Relaxed structures: Mo2S2SeTe

One point defect at a time was put into Mo2S2SeTe: Mo-on-Se antisite; Te interstitial. The perfect cell has 24 atoms. Its lattice was held, and the atoms relaxed.

A neutral Mo-on-Se antisite in Mo2S2SeTe (P3m1), 24-atom cell, spin-polarized, relaxed in rev-vdW-DF2 (VASP):
{"group": "P3m1", "cell": {"a": 6.581, "c": 12.954}, "sites": [["Mo", "1a", 0, 0, 0.1165], ["Mo", "1a", 0, 0, 0.7312], ["Mo", "1b", "1/3", "2/3", 0.2617], ["Mo", "3d", 0.0007, 0.5004, 0.7327], ["Mo", "3d", 0.325, 0.1625, 0.263], ["S", "1a", 0, 0, 0.3817], ["S", "1b", "1/3", "2/3", 0.6166], ["S", "3d", 0.002, 0.501, 0.3783], ["S", "3d", 0.3343, 0.1672, 0.6167], ["Se", "3d", 0.0033, 0.5017, 0.1303], ["Te", "1b", "1/3", "2/3", 0.8826], ["Te", "3d", 0.3307, 0.1653, 0.8822]]}

A neutral Te interstitial in Mo2S2SeTe (P3m1), 24-atom cell, relaxed in rev-vdW-DF2 (VASP) (doubtful: the cells may differ in a second way, such as a distortion that only some of them made, so their differences needn't come from the stated change):
25
Lattice="6.5811 0 0 -3.2906 5.6994 0 0 0 12.9535" pbc="T T T"
Se -0.921 2.443 0.18
Te 2.369 1.377 1.878
Se 0.754 4.227 2.147
Se 3.984 4.227 2.147
Se 5.66 1.314 2.334
Mo -0.921 5.156 3.819
Mo 0.744 2.345 3.856
Mo 3.994 2.345 3.856
Mo 2.369 5.122 3.902
S 2.369 1.36 5.31
S 5.66 1.383 5.343
S 0.702 4.219 5.355
S 4.036 4.219 5.355
S 0.692 0.484 7.674
S 4.046 0.484 7.674
S -0.921 3.318 7.716
S 2.369 3.346 7.692
Mo -0.921 5.313 9.106
Mo 0.783 2.348 9.158
Mo 3.956 2.348 9.158
Mo 2.369 5.228 9.196
Te -0.921 3.398 10.838
Te 0.745 0.477 11.132
Te 3.994 0.477 11.132
Te 2.369 3.334 11.169
